Relaxed structures: PbSn4S5

One point defect at a time was put into PbSn4S5: S vacancy (next to 1 Pb and 5 Sn); Sn-on-S antisite (next to 1 Pb and 5 Sn); S-on-Sn antisite. The perfect cell has 30 atoms. Its lattice was held, and the atoms relaxed.

PbSn4S5 (I4), relaxed in r2SCAN:
{"group": "I4", "cell": {"a": 9.262, "c": 5.915}, "sites": [["Pb", "2a", 0, 0, 0.9951], ["S", "2a", 0, 0, 0.5035], ["S", "8c", 0.1004, 0.3047, 0.0365], ["Sn", "8c", 0.099, 0.2994, 0.4899]]}

A neutral S vacancy (next to 1 Pb and 5 Sn) in PbSn4S5 (I4), 30-atom cell, relaxed in r2SCAN (doubtful: the cells may differ in a second way, such as a distortion that only some of them made, so their differences needn't come from the stated change):
29
Lattice="0 9.262 0 9.262 0 0 -4.631 -4.631 -8.8727" pbc="T T T"
S 3.454 -2.02 -8.691
S -3.814 1.545 -8.697
S 1.609 3.793 -8.724
S 2.722 0.943 -6.438
Sn 1.771 3.586 -6.062
Sn -1.889 5.414 -6.139
Sn 3.66 -2.005 -5.988
Pb -0.041 -0.062 -6.025
Sn 5.357 1.671 -6.021
S 4.736 4.776 -5.965
S 1.061 -2.847 -5.765
S -2.856 -0.78 -5.757
S -0.893 2.824 -5.764
S -1.751 5.676 -3.59
Sn 0.871 6.387 -3.157
Sn 6.455 -0.938 -3.107
Sn -0.955 2.773 -3.075
Pb 4.688 4.619 -3.076
S 0.055 0.201 -3.048
Sn 2.636 0.886 -2.774
S 5.76 1.859 -2.757
S 1.917 3.901 -2.794
S 3.816 7.537 -2.806
Pb 0.44 0.079 -0.319
Sn 1.996 3.776 -0.164
Sn 3.711 7.543 -0.16
Sn 5.577 1.737 -0.114
Sn 7.528 5.351 -0.11
S 4.38 4.944 -0.003

A neutral S vacancy (next to 1 Pb and 5 Sn) in PbSn4S5 (I4), 30-atom cell, relaxed in PBEsol:
29
Lattice="0 9.1424 0 9.1424 0 0 -4.5712 -4.5712 -8.6696" pbc="T T T"
S 3.494 -1.855 -8.651
S -3.678 1.7 -8.64
S 1.765 3.687 -8.644
S 2.786 0.928 -6.014
Sn 3.651 -1.842 -5.866
Pb 0.01 -0.008 -5.854
Sn 5.477 1.807 -5.866
Sn 1.838 3.639 -5.885
S 4.594 4.588 -5.866
Sn -1.817 5.48 -5.913
S 0.956 -2.789 -5.755
S -2.8 -0.898 -5.757
S -0.906 2.784 -5.777
S 7.37 5.497 -3.237
Sn 6.39 -0.915 -2.996
Sn -0.933 2.737 -3.005
Pb 4.576 4.561 -2.986
Sn 0.919 6.377 -3.004
S 0.006 0.01 -2.932
S 3.666 7.365 -2.86
S 5.503 1.777 -2.835
S 1.779 3.664 -2.832
Sn 2.68 0.898 -2.703
Pb 0.231 0.052 -0.119
Sn 5.478 1.803 -0.098
Sn 1.853 3.618 -0.117
S 4.434 4.67 -0.054
Sn 3.672 7.385 -0.111
Sn 7.351 5.504 -0.032

A neutral Sn-on-S antisite (next to 1 Pb and 5 Sn) in PbSn4S5 (I4), 30-atom cell, relaxed in r2SCAN (doubtful: the cells may differ in a second way, such as a distortion that only some of them made, so their differences needn't come from the stated change):
30
Lattice="0 9.262 0 9.262 0 0 -4.631 -4.631 -8.8727" pbc="T T T"
Sn -1.757 -3.7 -8.761
Sn -2.883 -0.931 -8.821
S 0.184 0.318 -8.75
Sn 2.755 0.993 -8.817
S 3.935 -1.682 -8.674
S 1.227 -2.792 -6.441
S -2.775 -0.608 -6.303
Sn 3.688 -1.885 -5.991
Pb 0.029 -0.119 -5.975
Sn 5.372 1.818 -6.028
Sn 1.695 3.587 -5.909
Sn -1.891 5.639 -5.808
S 2.749 0.968 -5.717
S -0.888 2.929 -5.698
S 4.853 4.902 -5.731
S 5.602 1.744 -3.454
S 1.757 3.775 -3.288
Sn 0.712 6.253 -3.096
Sn 6.365 -1.084 -3.033
Sn 2.644 0.795 -2.961
Sn -1.068 2.638 -3.043
Pb 4.574 4.462 -2.985
S 0.041 0.109 -2.843
S 3.716 7.454 -2.83
S 7.363 5.508 -2.563
S 1.207 6.227 -0.53
S 6.297 8.429 -0.444
Sn 5.634 1.761 -0.184
Sn 3.709 7.353 -0.229
Pb -0.013 9.236 -0.033

A neutral Sn-on-S antisite (next to 1 Pb and 5 Sn) in PbSn4S5 (I4), 30-atom cell, relaxed in PBEsol:
30
Lattice="0 9.1424 0 9.1424 0 0 -4.5712 -4.5712 -8.6696" pbc="T T T"
Sn -2.81 -0.894 -8.655
S 0.973 -2.795 -5.883
S -2.784 -0.868 -5.896
S 2.815 0.939 -5.905
Sn 3.643 -1.844 -5.823
Pb 0.002 -0.02 -5.828
Sn 5.47 1.818 -5.811
S -0.874 2.796 -5.811
Sn 1.79 3.645 -5.808
S 4.614 4.627 -5.806
Sn -1.866 5.486 -5.775
S 5.506 1.759 -3.051
Sn 2.694 0.879 -3.002
Sn -0.927 2.723 -2.951
S 1.76 3.673 -3.024
Sn 6.352 -0.933 -2.92
S 0.009 0.026 -2.949
Pb 4.556 4.519 -2.926
S 7.357 5.488 -2.875
Sn 0.885 6.361 -2.929
S 3.665 7.352 -2.942
Sn 2.808 0.935 -0.067
S 0.967 6.315 -0.14
Sn 3.66 7.248 -0.072
S 6.222 8.184 -0.136
Pb 9.079 0.008 -0.043
Sn 5.555 1.776 -0.013
S 8.376 2.908 -0.038
S 4.616 4.669 -0.042
Sn 7.31 5.502 -0.049

A neutral S-on-Sn antisite in PbSn4S5 (I4), 30-atom cell, relaxed in r2SCAN (doubtful: the cells may differ in a second way, such as a distortion that only some of them made, so their differences needn't come from the stated change):
30
Lattice="0 9.262 0 9.262 0 0 -4.631 -4.631 -8.8727" pbc="T T T"
S 0.388 -0.265 -8.681
S 2.053 3.479 -8.59
Sn 2.755 0.883 -8.492
S 0.878 -3.104 -6.339
S -0.676 2.706 -6.287
S -2.996 -0.464 -6.189
Sn 3.29 -1.934 -6.118
Sn 5.505 2.085 -6.022
Sn 1.718 3.735 -6.036
Pb -0.12 -0.009 -5.927
S 4.055 4.863 -5.914
S 2.713 1.359 -5.832
S 6.935 5.857 -4.371
Sn 6.225 -1.014 -3.551
S 3.644 -1.603 -3.473
S 5.599 2.074 -3.483
S 1.715 3.845 -3.417
Pb 4.583 4.667 -3.144
Sn -0.842 2.673 -2.981
Sn 0.81 6.393 -3.017
S 0.176 0.099 -2.868
Sn 2.743 0.918 -2.911
S 7.64 5.472 -2.41
S 1.319 6.259 -0.45
S 8.713 2.636 -0.289
S 3.086 0.585 -0.112
Sn 5.527 1.687 -0.089
Sn 3.908 7.331 -0.132
Sn 1.834 3.709 -0.047
Pb 0.178 9.176 -0.022

A neutral S-on-Sn antisite in PbSn4S5 (I4), 30-atom cell, relaxed in PBEsol:
30
Lattice="0 9.1424 0 9.1424 0 0 -4.5712 -4.5712 -8.6696" pbc="T T T"
S 1.816 3.574 -8.653
Sn 2.671 0.957 -8.527
S 1.067 -2.81 -6.04
S -0.988 2.705 -5.952
Sn 3.604 -1.901 -5.886
S -2.917 -0.624 -5.925
Pb -0.094 -0.075 -5.868
S 2.734 0.907 -5.873
Sn 5.518 1.928 -5.865
Sn 1.762 3.671 -5.906
S 4.274 4.544 -5.907
S -2.12 6.021 -4.46
Sn 6.344 -0.923 -3.206
S 5.533 1.859 -3.15
Pb 4.651 4.622 -3.069
S 3.632 7.389 -3.067
S 0.079 -0.101 -2.955
Sn -0.868 2.575 -3.049
Sn 0.966 6.354 -2.969
Sn 2.759 0.917 -2.946
S 1.88 3.662 -2.932
S 7.611 5.173 -2.63
S 2.875 0.868 -0.207
S 8.308 2.744 -0.219
S 1.011 6.316 -0.205
Pb 0.023 0.001 -0.069
Sn 5.483 1.828 -0.059
Sn 1.802 3.657 -0.134
S 4.662 4.512 -0.089
Sn 3.631 7.36 -0.023
